Relaxed structures: Ba2SrTi3O9

Shear strain was applied to Ba2SrTi3O9 between [100] and [001]. The strain is the decrease of the right angle between them, in hundredths of a radian. Indices refer to the conventional cell of the ordered crystal (Pmm2). On the tetragonal axes of the simpler crystal in which Ti and Sr aren't told apart, [001] is of the type <100> and [100] is of the type <100>. Only the atoms relaxed in the strained cells.

Ba2SrTi3O9 (Pmm2), +1.5% shear strain between [100] and [001], relaxed in PBE (Quantum ESPRESSO) (doubtful: the cells may differ in a second way, such as a distortion that only some of them made, so their differences needn't come from the stated change):
{"group": "Pm", "cell": {"a": 3.969, "b": 11.907, "c": 4.146, "beta": 90.86}, "sites": [["Ba", "2c", 0.4953, 0.3308, 0.5865], ["O", "1a", 0.0103, 0, 0.0453], ["O", "1b", 0.0034, 0.5, 0.5458], ["O", "1b", 0.5094, 0.5, 0.0601], ["O", "2c", 0.0036, 0.1585, 0.5451], ["O", "2c", 0.0063, 0.3313, 0.064], ["O", "2c", 0.5088, 0.1611, 0.0574], ["Sr", "1a", 0.4904, 0, 0.6091], ["Ti", "1b", 0.986, 0.5, 0.1043], ["Ti", "2c", 0.9863, 0.1621, 0.1048]]}

Ba2SrTi3O9 (Pmm2), +3% shear strain between [100] and [001], relaxed in PBE (Quantum ESPRESSO) (doubtful: the cells may differ in a second way, such as a distortion that only some of them made, so their differences needn't come from the stated change):
{"group": "Pm", "cell": {"a": 3.969, "b": 11.907, "c": 4.147, "beta": 91.72}, "sites": [["Ba", "2c", 0.4946, 0.3309, 0.5868], ["O", "1a", 0.0121, 0, 0.046], ["O", "1b", 0.0047, 0.5, 0.5458], ["O", "1b", 0.5098, 0.5, 0.0592], ["O", "2c", 0.0051, 0.1586, 0.5453], ["O", "2c", 0.0073, 0.3314, 0.064], ["O", "2c", 0.5094, 0.1611, 0.0564], ["Sr", "1a", 0.4869, 0, 0.6095], ["Ti", "1b", 0.9846, 0.5, 0.1047], ["Ti", "2c", 0.9845, 0.1622, 0.105]]}

Ba2SrTi3O9 (Pmm2), +4.5% shear strain between [100] and [001], relaxed in PBE (Quantum ESPRESSO) (doubtful: the cells may differ in a second way, such as a distortion that only some of them made, so their differences needn't come from the stated change):
{"group": "Pm", "cell": {"a": 3.97, "b": 11.907, "c": 4.147, "beta": 92.58}, "sites": [["Ba", "2c", 0.494, 0.3309, 0.587], ["O", "1a", 0.0134, 0, 0.0465], ["O", "1b", 0.0059, 0.5, 0.5459], ["O", "1b", 0.5101, 0.5, 0.0585], ["O", "2c", 0.0065, 0.1587, 0.5455], ["O", "2c", 0.0082, 0.3314, 0.0639], ["O", "2c", 0.5097, 0.1612, 0.0556], ["Sr", "1a", 0.4838, 0, 0.61], ["Ti", "1b", 0.9834, 0.5, 0.1049], ["Ti", "2c", 0.9833, 0.1622, 0.1051]]}
